Relaxed structures: HfZrO4

In HfZrO4 at 20 GPa, every Zr atom was replaced by Ge or Sn. Each began in the structure of HfZrO4, and the atoms and the lattice relaxed at 20 GPa within its symmetry.

HfGeO4 (Pmn21), at 20 GPa, relaxed in r2SCAN (VASP):
{"group": "Pmn2_1", "cell": {"a": 3.009, "b": 9.087, "c": 4.433}, "sites": [["Ge", "2a", 0, 0.3874, 0.4992], ["Hf", "2a", 0, 0.8624, 0.5018], ["O", "2a", 0, 0.04, 0.7819], ["O", "2a", 0, 0.2367, 0.2287], ["O", "2a", 0, 0.5256, 0.7972], ["O", "2a", 0, 0.7005, 0.1913]]}

HfGeO4 (Pmn21), at 20 GPa, relaxed in PBE (VASP):
{"group": "Pmn2_1", "cell": {"a": 3.036, "b": 9.14, "c": 4.472}, "sites": [["Ge", "2a", 0, 0.3869, 0.4986], ["Hf", "2a", 0, 0.8629, 0.5016], ["O", "2a", 0, 0.0394, 0.7842], ["O", "2a", 0, 0.2359, 0.2277], ["O", "2a", 0, 0.5256, 0.797], ["O", "2a", 0, 0.7015, 0.1909]]}
